Relaxed structures: HfTiZr2O8

One point defect at a time was put into HfTiZr2O8: Ti-on-Zr antisite; Hf interstitial. The perfect cell has 24 atoms. Its lattice was held, and the atoms relaxed.

A neutral Ti-on-Zr antisite in HfTiZr2O8 (I-42m), 24-atom cell, relaxed in r2SCAN (VASP):
24
Lattice="0 3.5578 5.2025 0 -3.5578 5.2025 7.1155 0 0" pbc="T T T"
O 5.533 0.203 0.845
O 1.619 -0.167 0.988
Zr 1.779 -1.779 2.643
Zr 1.779 1.779 2.62
O 5.658 -0.143 3.465
O 1.493 0.059 3.62
O 0.194 -1.957 4.299
O 3.364 -1.6 4.299
O 3.72 1.62 4.266
O 6.954 1.938 4.266
Hf 3.59 -3.536 5.202
Ti 3.517 0.01 5.197
Hf 7.084 -0.022 5.202
Ti 0.04 3.548 5.197
O 5.14 -0.203 6.048
O 1.938 0.167 6.191
O 3.506 -2.11 6.843
O 0.052 -1.448 6.843
O 6.957 1.481 6.89
O 3.717 2.077 6.89
Zr 5.337 -1.779 7.766
Ti 5.337 1.779 7.79
O 5.016 0.143 8.667
O 2.065 -0.059 8.823

A neutral Ti-on-Zr antisite in HfTiZr2O8 (I-42m), 24-atom cell, relaxed in PBE (GPAW):
24
Lattice="0 3.5761 5.2596 0 -3.5761 5.2596 7.1523 0 0" pbc="T T T"
O 5.564 0.222 0.857
O 1.627 -0.183 0.982
Zr 1.788 1.788 2.644
Zr 1.788 -1.788 2.671
O 5.681 -0.144 3.495
O 1.484 0.063 3.623
O 3.751 1.623 4.32
O 6.977 1.953 4.32
O 0.222 -1.974 4.357
O 3.354 -1.602 4.357
Hf 3.602 -3.555 5.259
Ti 3.542 0.011 5.258
Hf 7.126 -0.021 5.259
Ti 0.034 3.565 5.258
O 5.165 -0.222 6.116
O 1.95 0.183 6.241
O 3.521 -2.122 6.941
O 0.055 -1.455 6.941
O 6.994 1.49 6.982
O 3.734 2.086 6.982
Zr 5.364 -1.788 7.853
Ti 5.364 1.788 7.877
O 5.047 0.144 8.755
O 2.092 -0.063 8.883
